Ti2NbWN2 (P4mm)

Ti2NbWN2 was derived from Ti2TaWN2 (P4mm; itself made from TaMoN by substitution) by replacing Ta by Nb.

Our DFT code relaxed the cell in r2SCAN, with our DFT code's soft PAW datasets, plane waves to 500 eV, Gaussian smearing of 0.1 eV. A copy was also relaxed with the hybrid HSE06 (our DFT code).

Computing times, on virtual CPUs of a shared AMD EPYC server
Method | k-points | One run
r2SCAN (our DFT code) | 13×13×5 | 46 s on 1 CPU
r2SCAN+SOC (our DFT code) | 13×13×5 | 2.4 min on 1 CPU
TM (VASP) | 13×13×5 | not given
HSE06 (our DFT code) | 11×11×4 | 52 s on 4 CPUs
PBEsol+DMFT (w2dynamics) | 16×16×6 | not given
One run is the wall time to compute the 6-atom cell from scratch, at fixed geometry with those k-points, plus any analysis of its bands, orbitals and charges, which differs between methods. DMFT's k-points and times are for primitive cells, which can have fewer atoms, and one run covers its bands and all the iterations of its loop.

A machine-learned potential finds that this structure, once disturbed, distorts and gains at least 14 meV per atom. The plasma energy is the unscreened one, from the bands' slopes on the Fermi surface, which was sampled on a fine grid of its own, and not on the k-mesh. It is not the plasmon's energy, which is shifted by transitions between bands. Among metals that have been measured, Drude fits to optical data mostly come within 10% of such values for simple and noble metals. They are up to about 40% lower for transition metals and their compounds, and lower still for strongly correlated ones. The mean over directions is a root mean square, and can be far from the value in any one direction: here the values in the basal plane and along c differ by a factor of up to 2.9. Spin-orbit coupling can matter with W: in tests on metals with 5d elements, it lowered the plasma energy by 5% typically and 17% at most. The product ρλ of resistivity and mean free path follows from the Fermi surface alone, which was sampled on a fine grid of its own, and not on the k-mesh. It assumes one mean free path λ for all electrons, and gives neither ρ nor λ by itself. The smaller it is, the less resistivity a thin film's or wire's surfaces add. As a guide to real films it is rough: among metals that have been measured, fits to resistivity against thickness match it for some, and are larger for most, at times tenfold. The mean over directions is a harmonic one, and can be far from the value in any one direction: here the values in the basal plane and along c differ by a factor of up to 7.0. Spin-orbit coupling can matter with W: in tests on W and Pt, it raised ρλ by 10 to 25%. HSE06 tends to make a metal's bands too wide and its moments too large, so a GGA is often nearer to measurement.

The crystal is tetragonal (P4mm). Its primitive cell in POSCAR format:
Ti2NbWN2
1.0
3.0678 0 0
0 3.0678 0
0 0 7.8533
N Ti Nb W
2 2 1 1
Direct
0 0 0.3731
0.5 0.5 0.6245
0.5 0.5 0.9028
0 0 0.1074
0 0 0.6593
0.5 0.5 0.3328

At 0 K, PBEsol in our DFT code finds no imaginary vibration at the zone centre, though the machine-learned potential PET-MAD-S 1.6 finds it unstable, with imaginary vibration in a supercell of 24 atoms (down to 135i cm⁻¹).

Formation energy (eV/atom): r2SCAN gives −0.621, HSE06 gives −0.549
Volume per atom (Å³): r2SCAN gives 12.32, HSE06 gives 12.18
Drude plasma energy (mean over directions), in eV: r2SCAN gives 4.62
Resistivity times mean free path, ρλ (mean over directions), in 10⁻¹⁶ Ω m²: r2SCAN gives 8.95

It has no band gap in r2SCAN, and the states at the Fermi level are mainly Ti d and W d. It has none in HSE06 either. LDA in the program VASP disagrees on the formation energy, giving −0.787 eV/atom. Dynamical mean-field theory (PBEsol+DMFT in w2dynamics; U = 3.1 eV and J = 0.48 eV on Nb d; U = 4.6 eV and J = 0.57 eV on Ti d; a static U of 6 eV on N p) describes the paramagnet at 600 K. Such results depend on U and J, and some true Mott insulators stay metals. The paramagnet is a Fermi liquid. It has a mass enhancement of 1.2 and no large unscreened d moment.